Relaxed structures: Hf3ZrS4Se4

In Hf3ZrS4Se4, one Se atom in 8 (next to 3 Hf) was replaced by Sb, Te or Bi. All runs used one cell of 24 atoms, in which the atoms and the lattice relaxed.

Sb substituting for Se (next to 3 Hf) in Hf3ZrS4Se4 (P2/m), 1 in 8, relaxed in r2SCAN+D3(BJ):
24
Lattice="6.4318 -3.6656 0.0625 -6.4318 -3.6656 -0.0625 -0.1166 3.6656 -12.3224" pbc="T T T"
S -2.285 0 -10.961
S 4.145 0 -10.899
Se 0.958 -1.822 -10.718
Se 0.958 1.822 -10.718
Sb 2.092 0 -8.033
Se 2.106 -3.666 -7.734
S -1.126 -1.833 -7.52
S 5.306 -1.833 -7.458
Hf -0.058 -3.666 -6.144
Hf -3.256 -1.828 -6.114
Hf 3.176 -1.838 -6.051
Hf -0.051 0 -6.08
S -5.417 -1.822 -4.767
S 1.015 -1.844 -4.704
Se -2.211 -3.666 -4.533
Se -2.243 0 -4.522
Se -1.072 -5.504 -1.643
Se -1.072 -1.827 -1.643
S -4.279 -3.666 -1.471
S 2.158 -3.666 -1.412
Hf -3.216 -1.838 -0.066
Zr 0.001 -3.666 -0.025
Hf 3.215 -1.828 -0.004
Zr 6.421 -3.666 0.058

Sb substituting for Se (next to 3 Hf) in Hf3ZrS4Se4 (P2/m), 1 in 8, relaxed in rVV10:
24
Lattice="6.5003 -3.7039 0.08 -6.5003 -3.7039 -0.08 -0.1512 3.7039 -12.3342" pbc="T T T"
S -2.353 0 -10.968
S 4.145 0 -10.889
Se 0.922 -1.84 -10.698
Se 0.922 1.84 -10.698
Sb 2.112 0 -8.063
Se 2.125 -3.704 -7.764
S -1.145 -1.85 -7.542
S 5.355 -1.854 -7.462
Hf -0.069 -3.704 -6.152
Hf -3.3 -1.847 -6.121
Hf -0.055 0 -6.075
Hf 3.2 -1.857 -6.041
S -5.489 -1.839 -4.764
S 1.012 -1.865 -4.684
Se -2.247 -3.704 -4.507
Se -2.281 0 -4.495
Se -1.081 -5.562 -1.681
Se -1.081 -1.846 -1.681
S -4.334 -3.704 -1.506
S 2.172 -3.704 -1.429
Hf -3.257 -1.859 -0.087
Zr -0.005 -3.704 -0.027
Hf 3.243 -1.845 -0.007
Zr 6.478 -3.704 0.076

Te substituting for Se (next to 3 Hf) in Hf3ZrS4Se4 (P2/m), 1 in 8, relaxed in r2SCAN+D3(BJ):
24
Lattice="6.4296 -3.7127 0.0746 -6.4296 -3.7127 -0.0746 -0.1388 3.7127 -12.3626" pbc="T T T"
S -2.332 0 -11.026
S 4.107 0 -10.967
Se 0.904 -1.865 -10.791
Se 0.904 1.865 -10.791
Te 2.121 0 -7.956
Se 2.112 -3.713 -7.683
S -1.11 -1.858 -7.514
S 5.32 -1.855 -7.439
Hf -0.051 -3.713 -6.129
Hf 3.174 -1.876 -6.069
Hf -3.256 -1.837 -6.143
Hf -0.066 0 -6.102
S -5.412 -1.863 -4.798
S 1.017 -1.85 -4.724
Se -2.228 -3.713 -4.569
Se -2.221 0 -4.547
Se -1.082 -5.563 -1.653
Se -1.082 -1.863 -1.653
S -4.276 -3.713 -1.492
S 2.147 -3.713 -1.409
Hf -3.234 -1.859 -0.081
Zr -0.021 0 -0.054
Zr -0.017 -3.713 -0.028
Hf 3.196 -1.854 -0.006

Te substituting for Se (next to 3 Hf) in Hf3ZrS4Se4 (P2/m), 1 in 8, relaxed in rVV10:
24
Lattice="6.4962 -3.7508 0.0891 -6.4962 -3.7508 -0.0891 -0.1683 3.7508 -12.3429" pbc="T T T"
S -2.389 0 -10.992
S 4.119 0 -10.923
Se 0.876 -1.885 -10.736
Se 0.876 1.885 -10.736
Te 2.135 0 -7.972
Se 2.127 -3.751 -7.705
S -1.131 -1.877 -7.526
S 5.365 -1.874 -7.437
Hf -0.064 -3.751 -6.129
Hf -3.301 -1.855 -6.138
Hf -0.074 0 -6.089
Hf 3.195 -1.895 -6.049
S -5.483 -1.881 -4.783
S 1.013 -1.87 -4.694
Se -2.267 -3.751 -4.532
Se -2.261 0 -4.51
Se -1.089 -5.619 -1.686
Se -1.089 -1.883 -1.686
S -4.322 -3.751 -1.52
S 2.166 -3.751 -1.42
Hf -3.269 -1.879 -0.09
Zr -0.026 0 -0.054
Zr -0.017 -3.751 -0.023
Hf 3.227 -1.872 -0.001

Bi substituting for Se (next to 3 Hf) in Hf3ZrS4Se4 (P2/m), 1 in 8, relaxed in r2SCAN+D3(BJ):
24
Lattice="6.426 -3.6674 0.0862 -6.426 -3.6674 -0.0862 -0.1591 3.6674 -12.4908" pbc="T T T"
S -2.354 0 -11.162
S 4.074 0 -11.084
Se 0.888 -1.829 -10.909
Se 0.888 1.829 -10.909
Bi 2.095 0 -8.199
Se 2.111 -3.667 -7.784
S -1.122 -1.83 -7.575
S 5.304 -1.837 -7.489
Hf -0.059 -3.667 -6.209
Hf -3.252 -1.822 -6.156
Hf 3.174 -1.845 -6.07
Hf -0.058 0 -6.105
S -5.419 -1.819 -4.834
S 1.007 -1.848 -4.748
Se -2.212 -3.667 -4.593
Se -2.246 0 -4.571
Se -1.084 -5.503 -1.675
Se -1.084 -1.831 -1.675
S -4.29 -3.667 -1.519
S 2.139 -3.667 -1.43
Hf -3.232 -1.84 -0.11
Zr -0.019 -3.667 -0.046
Hf 3.194 -1.827 -0.024
Zr 6.396 -3.667 0.053

Bi substituting for Se (next to 3 Hf) in Hf3ZrS4Se4 (P2/m), 1 in 8, relaxed in rVV10:
24
Lattice="6.4978 -3.706 0.1019 -6.4978 -3.706 -0.1019 -0.1919 3.706 -12.4597" pbc="T T T"
S -2.419 0 -11.122
S 4.081 0 -11.028
Se 0.858 -1.845 -10.841
Se 0.858 1.845 -10.841
Bi 2.108 0 -8.207
Se 2.128 -3.706 -7.798
S -1.145 -1.848 -7.577
S 5.353 -1.858 -7.476
Hf -0.073 -3.706 -6.201
Hf -3.297 -1.84 -6.147
Hf -0.066 0 -6.081
Hf 3.201 -1.866 -6.045
S -5.494 -1.837 -4.815
S 1.004 -1.869 -4.713
Se -2.253 -3.706 -4.55
Se -2.289 0 -4.526
Se -1.091 -5.564 -1.708
Se -1.091 -1.848 -1.708
S -4.346 -3.706 -1.547
S 2.156 -3.706 -1.445
Hf -3.27 -1.862 -0.127
Zr -0.022 -3.706 -0.043
Hf 3.227 -1.844 -0.025
Zr 6.461 -3.706 0.077
